Relaxed structures: NiCN2

Hydrostatic pressure was applied to NiCN2. The atoms and the lattice relaxed at each pressure.

NiCN2 (P-6m2), spin-polarized, relaxed in BEEF-vdW (VASP):
{"group": "P-6m2", "cell": {"a": 3.178, "c": 9.31}, "sites": [["C", "1a", 0, 0, 0], ["C", "1d", "1/3", "2/3", 0.5], ["N", "2g", 0, 0, 0.1324], ["N", "2h", "1/3", "2/3", 0.3673], ["Ni", "2i", "2/3", "1/3", 0.2513]]}

NiCN2 (started in P-6m2), at 4 GPa, spin-polarized, relaxed in PBEsol (our DFT code):
{"group": "P6_3/mmc", "cell": {"a": 2.98, "c": 9.119}, "sites": [["C", "2d", "1/3", "2/3", 0.75], ["N", "4f", "1/3", "2/3", 0.6141], ["Ni", "2a", 0, 0, 0]]}

NiCN2 (P-6m2), at 4 GPa, spin-polarized, relaxed in r2SCAN (our DFT code):
{"group": "P-6m2", "cell": {"a": 3.092, "c": 9.24}, "sites": [["C", "1b", 0, 0, 0.5], ["C", "1c", "1/3", "2/3", 0], ["N", "2g", 0, 0, 0.3677], ["N", "2h", "1/3", "2/3", 0.1325], ["Ni", "2i", "2/3", "1/3", 0.2491]]}

NiCN2 (started in P-6m2), at 8 GPa, spin-polarized, relaxed in PBEsol (our DFT code):
{"group": "P6_3/mmc", "cell": {"a": 2.946, "c": 9.117}, "sites": [["C", "2c", "1/3", "2/3", 0.25], ["N", "4f", "1/3", "2/3", 0.1142], ["Ni", "2a", 0, 0, 0]]}

NiCN2 (P-6m2), at 8 GPa, spin-polarized, relaxed in r2SCAN (our DFT code):
{"group": "P-6m2", "cell": {"a": 3.052, "c": 9.226}, "sites": [["C", "1b", 0, 0, 0.5], ["C", "1c", "1/3", "2/3", 0], ["N", "2g", 0, 0, 0.3678], ["N", "2h", "1/3", "2/3", 0.1325], ["Ni", "2i", "2/3", "1/3", 0.249]]}

NiCN2 (started in P-6m2), at 16 GPa, spin-polarized, relaxed in PBEsol (our DFT code):
{"group": "P6_3/mmc", "cell": {"a": 2.885, "c": 9.119}, "sites": [["C", "2c", "1/3", "2/3", 0.25], ["N", "4f", "1/3", "2/3", 0.1146], ["Ni", "2a", 0, 0, 0]]}
